Relaxed structures: Hf4Mo

Superlattices of Hf4Mo and Hf4V were built with (100) interfaces. Each has n planes of Mo and then n of V, and n was varied. Each stands free: its atoms and lattice relaxed, so the two kinds of layer share one in-plane lattice. The two pure crystals are given unstrained, in the same structure.

Hf8VMo (P2/m), 1 + 1 superlattice, spin-polarized, relaxed in PBEsol:
{"group": "P2/m", "cell": {"a": 3.082, "b": 4.797, "c": 13.55, "beta": 90.19}, "sites": [["Hf", "2m", 0.2295, 0, 0.4012], ["Hf", "2m", 0.2771, 0, 0.8147], ["Hf", "2n", 0.2371, 0.5, 0.6873], ["Hf", "2n", 0.2593, 0.5, 0.0981], ["Mo", "1h", 0.5, 0.5, 0.5], ["V", "1a", 0, 0, 0]]}

Hf8VMo (P21/m), 2 + 2 superlattice, spin-polarized, relaxed in PBEsol:
{"group": "P2_1/m", "cell": {"a": 3.083, "b": 4.792, "c": 27.12, "beta": 90.13}, "sites": [["Hf", "2e", 0.0012, 0.75, 0.3268], ["Hf", "2e", 0.0168, 0.75, 0.5319], ["Hf", "2e", 0.0239, 0.75, 0.0318], ["Hf", "2e", 0.032, 0.25, 0.1749], ["Hf", "2e", 0.4623, 0.75, 0.717], ["Hf", "2e", 0.48, 0.25, 0.5751], ["Hf", "2e", 0.4928, 0.25, 0.0763], ["Hf", "2e", 0.4982, 0.75, 0.2193], ["Mo", "2e", 0.2374, 0.25, 0.8743], ["V", "2e", 0.2636, 0.25, 0.3756]]}

Hf4V (C2/m), spin-polarized, unstable to distortion according to a learned potential, relaxed in PBEsol:
{"group": "C2/m", "cell": {"a": 13.782, "b": 4.796, "c": 3.094, "beta": 102.27}, "sites": [["Hf", "4i", 0.0989, 0.5, 0.8345], ["Hf", "4i", 0.1858, 0, 0.4533], ["V", "2a", 0, 0, 0]]}
